Monoclinic Zn3SnPb2As3Sb3 from first principles

This crystal was built from CdSnAsSb (R3m) by replacing 66.7% of the Sn by Pb in an ordered pattern, then replacing Cd by Zn.

Method
r2SCAN: meta-GGA DFT, gave the structure
HSE06: hybrid DFT, relaxed for itself
PBEsol: plane-wave DFT, relaxed for itself

Computing times, on virtual CPUs of a shared AMD EPYC server
Method | k-points | One run
r2SCAN | 4×5×5 | 3.9 min on 1 CPU
PBEsol | 4×5×5 | 2.5 min on 1 CPU
HSE06 | 4×5×5 | 2.8 min on 8 CPUs
One run is the wall time to compute the 12-atom cell from scratch, at fixed geometry with those k-points, plus any analysis of its bands, orbitals and charges, which differs between methods.

HSE06 tends to make a metal's bands too wide and its moments too large, so a GGA is often nearer to measurement. The density of states is a broadened average over interpolated bands, and can be 20% or more from the value at the Fermi level itself.

Properties
Formation energy (eV/atom): r2SCAN gives −0.070, HSE06 gives −0.073, PBEsol gives 0.042
Volume per atom (Å³): r2SCAN gives 29.10, HSE06 gives 29.30, PBEsol gives 28.44
Bulk modulus (GPa): r2SCAN gives 47, PBEsol gives 47
Density of states within 0.4 eV of E_F (states/eV per atom): r2SCAN gives 0.10, HSE06 gives 0.06, PBEsol gives 0.15
Shear modulus (GPa): r2SCAN gives 23, PBEsol gives 20

It has no band gap in r2SCAN, and the states at the Fermi level are mainly As p and Sb p. It has none in HSE06 either.

Stability
At 0 K, PBEsol finds no imaginary vibration at the zone centre.

Structure
data_Zn3SnPb2As3Sb3
_symmetry_space_group_name_H-M 'Cm'
_symmetry_Int_Tables_number 8
_cell_length_a 7.468
_cell_length_b 12.95
_cell_length_c 7.645
_cell_angle_alpha 90
_cell_angle_beta 109.16
_cell_angle_gamma 90
loop_
_atom_site_label
_atom_site_fract_x
_atom_site_fract_y
_atom_site_fract_z
As1 0.1529 0.167 0.9579
As2 0.6481 0 0.9422
Zn1 0.0009 0 0.0017
Zn2 0.0015 0.3341 0.0018
Pb1 0.0284 0.1669 0.586
Sn1 0.5271 0 0.5818
Sb1 0.1352 0 0.39
Sb2 0.1258 0.3369 0.3893